Monoclinic K3CrMo2O6 from first principles

This crystal was derived from LiMoO2 (R-3m) by replacing 33.3% of the Mo by Cr in an ordered pattern, then replacing Li by K.

Method
Structure relaxed by PBEsol in our DFT code. Also run on that structure: LDA (VASP). Relaxed separately: the machine-learned potential PET-OMat-S.

Computing times, on virtual CPUs of a shared AMD EPYC server
Method | k-points | One run
PBEsol (our DFT code) | 8×8×6 | 2.4 min on 1 CPU
LDA (VASP) | 8×8×6 | not given
r2SCAN (our DFT code) | 8×8×6 | 2.8 min on 2 CPUs
OFR2 (VASP) | 8×8×6 | not given
HSE06 (our DFT code) | 8×8×6 | 93 s on 16 CPUs
HSE06 (VASP) | 4×4×4 | not given
PET-OMat-S | n/a | under 1 s on 1 CPU
PBEsol+DMFT (w2dynamics) | 8×8×6 | not given
One run is the wall time to compute the 12-atom cell from scratch, at fixed geometry with those k-points, plus any analysis of its bands, orbitals and charges, which differs between methods. DMFT's k-points and times are for primitive cells, which can have fewer atoms, and one run covers its bands and all the iterations of its loop.

PBEsol often misses the gap of magnetic compounds like this one. Bulk K3CrMo2O6 was computed with parallel spins. At its relaxed geometry under PBEsol, the lower of two antiparallel starts ends about 60 meV per magnetic atom lower, so the moment, gap and stability given are not the ground state's.

Structure
{"space_group": "C2/m (No. 12)", "abc_angstrom": [5.185, 8.967, 6.383], "angles": [90, 105.71, 90], "sites": [["K", "2a", 0, 0, 0], ["K", "4g", 0, 0.3295, 0], ["O", "4i", 0.2499, 0, 0.6905], ["O", "8j", 0.2803, 0.1571, 0.3112], ["Cr", "2d", 0, 0.5, 0.5], ["Mo", "4h", 0, 0.166, 0.5]]}

Properties
Property | Method and value
Formation energy (eV/atom) | PBEsol gives −1.607
Spin moment per atom (μB) | PBEsol gives 0.25, LDA gives 0.25
Volume per atom (Å³) | PBEsol gives 11.90, PET-OMat-S gives 13.95
Bulk modulus (GPa) | PET-OMat-S gives 96

It has no band gap in PBEsol, and the states at the Fermi level are mainly Mo d. The hybrid HISS in our DFT code has no result, as its electronic state failed the program's own checks. Dynamical mean-field theory (PBEsol+DMFT in w2dynamics; U = 5.7 eV and J = 0.7 eV on Cr d; U = 3.7 eV and J = 0.53 eV on Mo d; a static U of 8 eV on O p) describes the paramagnet at 600 K. Such results depend on U and J, and some true Mott insulators stay metals. The paramagnet is a metal whose carriers scatter off the localised d electrons of Cr, so no mass enhancement is given. It has unscreened d moments of up to 2.8 μB.

Stability
At 0 K, PET-OMat-S finds no imaginary vibration at the zone centre.